Relaxed structures: YScAl2N4

Biaxial strain was applied to YScAl2N4 in the (001) plane. Positive strain is tensile. Indices refer to the conventional cell of the ordered crystal (C2/m). The atoms and the rest of the lattice relaxed, so that the only stress is the imposed one.

YScAl2N4 (C2/m), relaxed in r2SCAN (VASP):
{"group": "C2/m", "cell": {"a": 10.197, "b": 3.095, "c": 5.494, "beta": 99.26}, "sites": [["Al", "4i", 0.2443, 0, 0.2349], ["N", "4i", 0.1364, 0, 0.8856], ["N", "4i", 0.14, 0.5, 0.3593], ["Sc", "2b", 0, 0.5, 0], ["Y", "2c", 0, 0, 0.5]]}

YScAl2N4 (C2/m), +1.5% biaxial strain in the (001) plane, relaxed in r2SCAN (VASP):
{"group": "C2/m", "cell": {"a": 10.347, "b": 3.139, "c": 5.41, "beta": 100.49}, "sites": [["Al", "4i", 0.2456, 0, 0.242], ["N", "4i", 0.1361, 0, 0.8903], ["N", "4i", 0.1408, 0.5, 0.3686], ["Sc", "2b", 0, 0.5, 0], ["Y", "2c", 0, 0, 0.5]]}

YScAl2N4 (C2/m), +1.5% biaxial strain in the (001) plane, relaxed in PBEsol (Quantum ESPRESSO):
{"group": "C2/m", "cell": {"a": 10.297, "b": 3.145, "c": 5.387, "beta": 100.72}, "sites": [["Al", "4i", 0.2462, 0, 0.2433], ["N", "4i", 0.135, 0, 0.8911], ["N", "4i", 0.14, 0.5, 0.3696], ["Sc", "2b", 0, 0.5, 0], ["Y", "2c", 0, 0, 0.5]]}

YScAl2N4 (C2/m), +3% biaxial strain in the (001) plane, relaxed in r2SCAN (VASP) (doubtful: two programs disagree under PBEsol):
{"group": "C2/m", "cell": {"a": 10.501, "b": 3.186, "c": 5.357, "beta": 101.63}, "sites": [["Al", "4i", 0.2458, 0, 0.2462], ["N", "4i", 0.1356, 0, 0.8947], ["N", "4i", 0.1409, 0.5, 0.3751], ["Sc", "2b", 0, 0.5, 0], ["Y", "2c", 0, 0, 0.5]]}

YScAl2N4 (C2/m), +3% biaxial strain in the (001) plane, relaxed in PBEsol (Quantum ESPRESSO) (doubtful: two programs disagree under PBEsol):
{"group": "C2/m", "cell": {"a": 10.45, "b": 3.192, "c": 5.341, "beta": 101.77}, "sites": [["Al", "4i", 0.2463, 0, 0.2466], ["N", "4i", 0.1346, 0, 0.895], ["N", "4i", 0.1399, 0.5, 0.3751], ["Sc", "2b", 0, 0.5, 0], ["Y", "2c", 0, 0, 0.5]]}

YScAl2N4 (C2/m), +4.5% biaxial strain in the (001) plane, relaxed in r2SCAN (VASP) (doubtful: two programs disagree under PBEsol):
{"group": "C2/m", "cell": {"a": 10.655, "b": 3.232, "c": 5.323, "beta": 102.76}, "sites": [["Al", "4i", 0.2454, 0, 0.2492], ["N", "4i", 0.1348, 0, 0.8989], ["N", "4i", 0.1407, 0.5, 0.3802], ["Sc", "2b", 0, 0.5, 0], ["Y", "2c", 0, 0, 0.5]]}

YScAl2N4 (C2/m), +4.5% biaxial strain in the (001) plane, relaxed in PBEsol (Quantum ESPRESSO) (doubtful: two programs disagree under PBEsol):
{"group": "C2/m", "cell": {"a": 10.604, "b": 3.238, "c": 5.31, "beta": 102.87}, "sites": [["Al", "4i", 0.2459, 0, 0.2493], ["N", "4i", 0.134, 0, 0.8989], ["N", "4i", 0.1395, 0.5, 0.3798], ["Sc", "2b", 0, 0.5, 0], ["Y", "2c", 0, 0, 0.5]]}

YScAl2N4 (C2/m), +4.5% biaxial strain in the (001) plane, other dimensions held, relaxed in r2SCAN (VASP) (doubtful: two programs disagree under PBEsol):
{"group": "C2/m", "cell": {"a": 10.653, "b": 3.232, "c": 5.507, "beta": 99.61}, "sites": [["Al", "4i", 0.2426, 0, 0.2372], ["N", "4i", 0.1356, 0, 0.8907], ["N", "4i", 0.1389, 0.5, 0.3653], ["Sc", "2b", 0, 0.5, 0], ["Y", "2c", 0, 0, 0.5]]}

YScAl2N4 (C2/m), +4.5% biaxial strain in the (001) plane, other dimensions held, relaxed in PBEsol (Quantum ESPRESSO) (doubtful: two programs disagree under PBEsol):
{"group": "C2/m", "cell": {"a": 10.601, "b": 3.238, "c": 5.462, "beta": 100.09}, "sites": [["Al", "4i", 0.2442, 0, 0.2414], ["N", "4i", 0.1342, 0, 0.8923], ["N", "4i", 0.1387, 0.5, 0.3695], ["Sc", "2b", 0, 0.5, 0], ["Y", "2c", 0, 0, 0.5]]}
